Relaxed structures: SrMgAgSn2

Films of SrMgAgSn2 with (100) faces were cut to different thicknesses. Each has the bulk's composition, and bare surfaces. The in-plane lattice was held at the bulk's, and all atoms relaxed.

SrMgAgSn2 (I-4m2), relaxed in PBEsol:
{"group": "I-4m2", "cell": {"a": 4.586, "c": 12.238}, "sites": [["Ag", "2d", 0, 0.5, 0.75], ["Mg", "2c", 0, 0.5, 0.25], ["Sn", "4e", 0, 0, 0.3853], ["Sr", "2a", 0, 0, 0]]}

SrMgAgSn2 (I-4m2), relaxed in r2SCAN+D3(BJ):
{"group": "I-4m2", "cell": {"a": 4.606, "c": 12.242}, "sites": [["Ag", "2d", 0, 0.5, 0.75], ["Mg", "2c", 0, 0.5, 0.25], ["Sn", "4e", 0, 0, 0.3853], ["Sr", "2a", 0, 0, 0]]}

The (100) surface of SrMgAgSn2 (I-4m2), 6.9 Å film, relaxed in r2SCAN:
15
Lattice="4.6434 0 0 0 12.3065 0 0 0 17.5894" pbc="T T F"
Sn 2.322 10.875 6.141
Sn 2.322 1.33 6.379
Mg 0 2.878 6.449
Sr 2.322 6.171 6.759
Ag 0 9.541 6.871
Sr 0 0.085 8.795
Ag 2.322 2.914 8.795
Sn 0 4.594 8.795
Sn 0 7.541 8.795
Mg 2.322 9.423 8.795
Ag 0 9.541 10.718
Sr 2.322 6.171 10.831
Mg 0 2.878 11.14
Sn 2.322 1.33 11.211
Sn 2.322 10.875 11.449

The (100) surface of SrMgAgSn2 (I-4m2), 6.9 Å film, relaxed in PBEsol:
15
Lattice="4.5862 0 0 0 12.2377 0 0 0 17.5894" pbc="T T F"
Sn 2.293 10.79 6.117
Sn 2.293 1.304 6.421
Mg 0 2.897 6.443
Sr 2.293 6.134 6.775
Ag 0 9.488 6.905
Sr 0 0.1 8.795
Ag 2.293 2.9 8.795
Sn 0 4.559 8.795
Sn 0 7.49 8.795
Mg 2.293 9.388 8.795
Ag 0 9.488 10.684
Sr 2.293 6.134 10.814
Mg 0 2.897 11.147
Sn 2.293 1.304 11.169
Sn 2.293 10.79 11.473

The (100) surface of SrMgAgSn2 (I-4m2), 6.9 Å film, relaxed in r2SCAN+D3(BJ):
15
Lattice="4.6053 0 0 0 12.2441 0 0 0 17.5894" pbc="T T F"
Sn 2.303 10.81 6.139
Sn 2.303 1.321 6.38
Mg 0 2.881 6.446
Sr 2.303 6.161 6.74
Ag 0 9.468 6.864
Sr 0 0.085 8.795
Ag 2.303 2.893 8.795
Sn 0 4.573 8.795
Sn 0 7.496 8.795
Mg 2.303 9.379 8.795
Ag 0 9.468 10.726
Sr 2.303 6.161 10.85
Mg 0 2.881 11.143
Sn 2.303 1.321 11.209
Sn 2.303 10.81 11.451

The (100) surface of SrMgAgSn2 (I-4m2), 9.2 Å film, relaxed in r2SCAN:
20
Lattice="4.6434 0 0 0 12.3065 0 0 0 19.8842" pbc="T T F"
Sn 2.322 10.956 6.212
Mg 0 2.92 6.329
Sn 2.322 1.42 6.537
Sr 2.322 6.03 6.69
Ag 0 9.596 6.826
Sn 0 7.502 8.642
Sn 0 4.594 8.666
Mg 2.322 9.278 8.68
Sr 0 0.08 8.855
Ag 2.322 3.002 8.978
Ag 0 9.155 10.906
Sr 2.322 6.234 11.03
Sn 2.322 1.349 11.242
Mg 0 3.125 11.204
Sn 2.322 10.748 11.219
Ag 2.322 3.443 13.058
Sr 0 12.183 13.194
Sn 0 7.573 13.347
Mg 2.322 9.073 13.556
Sn 0 4.803 13.672

The (100) surface of SrMgAgSn2 (I-4m2), 9.2 Å film, relaxed in PBEsol:
20
Lattice="4.5862 0 0 0 12.2377 0 0 0 19.8842" pbc="T T F"
Mg 0 2.809 6.317
Sn 2.293 10.659 6.311
Sn 2.293 1.224 6.402
Sr 2.293 6.552 6.728
Ag 0 9.346 6.968
Sn 0 4.667 8.458
Ag 2.293 3.02 8.657
Sr 0 12.236 8.792
Sn 0 7.499 8.953
Mg 2.293 9.294 8.968
Sn 2.293 1.38 10.932
Mg 0 3.175 10.916
Sr 2.293 6.117 11.092
Ag 0 9.139 11.228
Sn 2.293 10.786 11.426
Ag 2.293 3.227 12.916
Sr 0 0.434 13.156
Sn 0 7.343 13.482
Sn 0 4.54 13.573
Mg 2.293 8.928 13.567

The (100) surface of SrMgAgSn2 (I-4m2), 9.2 Å film, relaxed in r2SCAN+D3(BJ):
20
Lattice="4.6053 0 0 0 12.2441 0 0 0 19.8842" pbc="T T F"
Sn 2.303 10.86 6.227
Mg 0 2.916 6.316
Sn 2.303 1.387 6.506
Sr 2.303 6.1 6.681
Ag 0 9.492 6.847
Sn 0 4.584 8.638
Sn 0 7.466 8.704
Mg 2.303 9.243 8.73
Sr 0 0.068 8.839
Ag 2.303 2.982 8.922
Sr 2.303 6.19 11.045
Ag 0 9.104 10.963
Sn 2.303 1.344 11.18
Mg 0 3.121 11.154
Sn 2.303 10.706 11.246
Ag 2.303 3.37 13.038
Sr 0 12.222 13.203
Sn 0 7.509 13.378
Mg 2.303 9.038 13.568
Sn 0 4.738 13.657

The (100) surface of SrMgAgSn2 (I-4m2), 11.5 Å film, relaxed in r2SCAN:
25
Lattice="4.6434 0 0 0 12.3065 0 0 0 22.1789" pbc="T T F"
Sn 2.322 10.864 6.068
Sn 2.322 1.36 6.417
Mg 0 2.883 6.4
Sr 2.322 6.223 6.741
Ag 0 9.505 6.781
Sr 0 0.022 8.743
Sn 0 4.651 8.67
Mg 2.322 9.347 8.658
Ag 2.322 3.004 8.831
Sn 0 7.57 8.772
Sn 2.322 1.348 11.089
Mg 0 3.049 11.089
Sr 2.322 6.202 11.089
Ag 0 9.207 11.089
Sn 2.322 10.859 11.089
Ag 2.322 3.004 13.348
Sr 0 0.022 13.436
Sn 0 7.57 13.407
Sn 0 4.651 13.509
Mg 2.322 9.347 13.521
Sr 2.322 6.223 15.438
Ag 0 9.505 15.398
Sn 2.322 1.36 15.762
Mg 0 2.883 15.779
Sn 2.322 10.864 16.111

The (100) surface of SrMgAgSn2 (I-4m2), 11.5 Å film, relaxed in PBEsol:
25
Lattice="4.5862 0 0 0 12.2377 0 0 0 22.1789" pbc="T T F"
Sn 2.293 10.778 6.08
Mg 0 2.897 6.401
Sn 2.293 1.336 6.475
Sr 2.293 6.213 6.783
Ag 0 9.43 6.832
Sn 0 4.621 8.685
Mg 2.293 9.306 8.68
Sr 0 0.028 8.766
Sn 0 7.522 8.82
Ag 2.293 2.986 8.85
Sn 2.293 1.34 11.089
Mg 0 3.04 11.089
Sr 2.293 6.151 11.089
Ag 0 9.169 11.089
Sn 2.293 10.799 11.089
Ag 2.293 2.986 13.329
Sr 0 0.028 13.412
Sn 0 7.522 13.358
Sn 0 4.621 13.494
Mg 2.293 9.306 13.499
Ag 0 9.43 15.347
Sr 2.293 6.213 15.396
Sn 2.293 1.336 15.704
Mg 0 2.897 15.778
Sn 2.293 10.778 16.099

The (100) surface of SrMgAgSn2 (I-4m2), 11.5 Å film, relaxed in r2SCAN+D3(BJ):
25
Lattice="4.6053 0 0 0 12.2441 0 0 0 22.1789" pbc="T T F"
Sn 2.303 10.806 6.087
Sn 2.303 1.357 6.431
Mg 0 2.892 6.398
Sr 2.303 6.201 6.736
Ag 0 9.435 6.799
Sr 0 0.028 8.75
Sn 0 4.627 8.679
Mg 2.303 9.298 8.677
Ag 2.303 2.985 8.847
Sn 0 7.523 8.793
Sn 2.303 1.338 11.089
Mg 0 3.037 11.089
Sr 2.303 6.161 11.089
Ag 0 9.16 11.089
Sn 2.303 10.805 11.089
Ag 2.303 2.985 13.332
Sr 0 0.028 13.429
Sn 0 7.523 13.386
Sn 0 4.627 13.5
Mg 2.303 9.298 13.502
Sr 2.303 6.201 15.443
Ag 0 9.435 15.38
Sn 2.303 1.357 15.748
Mg 0 2.892 15.781
Sn 2.303 10.806 16.092

The (100) surface of SrMgAgSn2 (I-4m2), 13.8 Å film, relaxed in r2SCAN:
30
Lattice="4.6434 0 0 0 12.3065 0 0 0 24.4736" pbc="T T F"
Sn 2.322 10.857 6.149
Mg 0 2.873 6.336
Sn 2.322 1.34 6.426
Sr 2.322 6.288 6.706
Ag 0 9.489 6.795
Sn 0 4.661 8.577
Mg 2.322 9.331 8.705
Sr 0 0.023 8.774
Ag 2.322 3.017 8.819
Sn 0 7.57 8.789
Mg 0 3.059 11.013
Sr 2.322 6.155 11.04
Sn 2.322 1.377 11.108
Ag 0 9.236 11.12
Sn 2.322 10.87 11.122
Sr 0 0.001 13.433
Ag 2.322 3.083 13.354
Sn 0 4.717 13.352
Sn 0 7.53 13.366
Mg 2.322 9.213 13.461
Sn 2.322 1.416 15.685
Sr 2.322 6.176 15.7
Ag 0 9.17 15.655
Mg 0 3.178 15.768
Sn 2.322 10.814 15.897
Ag 2.322 3.336 17.679
Sr 0 0.135 17.768
Sn 0 7.493 18.047
Mg 2.322 9.026 18.138
Sn 0 4.704 18.325

The (100) surface of SrMgAgSn2 (I-4m2), 13.8 Å film, relaxed in PBEsol:
30
Lattice="4.5862 0 0 0 12.2377 0 0 0 24.4736" pbc="T T F"
Sn 2.293 10.751 6.183
Mg 0 2.87 6.352
Sn 2.293 1.301 6.5
Sr 2.293 6.332 6.759
Ag 0 9.397 6.869
Sn 0 4.642 8.58
Sr 0 0.013 8.812
Ag 2.293 2.999 8.835
Mg 2.293 9.294 8.761
Sn 0 7.526 8.878
Mg 0 3.051 10.991
Sn 2.293 1.368 11.107
Sr 2.293 6.116 11.059
Ag 0 9.193 11.162
Sn 2.293 10.811 11.155
Ag 2.293 3.074 13.312
Sn 0 4.692 13.318
Sn 0 7.486 13.367
Sr 0 12.235 13.415
Mg 2.293 9.17 13.482
Sn 2.293 1.407 15.596
Ag 0 9.118 15.639
Mg 0 3.175 15.713
Sr 2.293 6.132 15.661
Sn 2.293 10.761 15.894
Ag 2.293 3.279 17.605
Sr 0 0.213 17.715
Sn 0 7.419 17.973
Mg 2.293 8.989 18.121
Sn 0 4.633 18.291

The (100) surface of SrMgAgSn2 (I-4m2), 13.8 Å film, relaxed in r2SCAN+D3(BJ):
30
Lattice="4.6053 0 0 0 12.2441 0 0 0 24.4736" pbc="T T F"
Sn 2.303 10.799 6.172
Mg 0 2.882 6.343
Sn 2.303 1.337 6.45
Sr 2.303 6.271 6.71
Ag 0 9.425 6.822
Sn 0 4.638 8.593
Mg 2.303 9.283 8.73
Sr 0 0.028 8.791
Ag 2.303 2.996 8.845
Sn 0 7.524 8.817
Mg 0 3.045 11.017
Sr 2.303 6.119 11.048
Sn 2.303 1.364 11.116
Ag 0 9.185 11.129
Sn 2.303 10.814 11.13
Ag 2.303 3.063 13.344
Sn 0 4.692 13.344
Sn 0 7.486 13.358
Sr 0 12.241 13.426
Mg 2.303 9.167 13.457
Ag 0 9.118 15.629
Sn 2.303 1.402 15.656
Mg 0 3.161 15.744
Sr 2.303 6.15 15.683
Sn 2.303 10.76 15.881
Ag 2.303 3.302 17.651
Sr 0 0.149 17.763
Sn 0 7.459 18.024
Mg 2.303 9.004 18.131
Sn 0 4.677 18.302
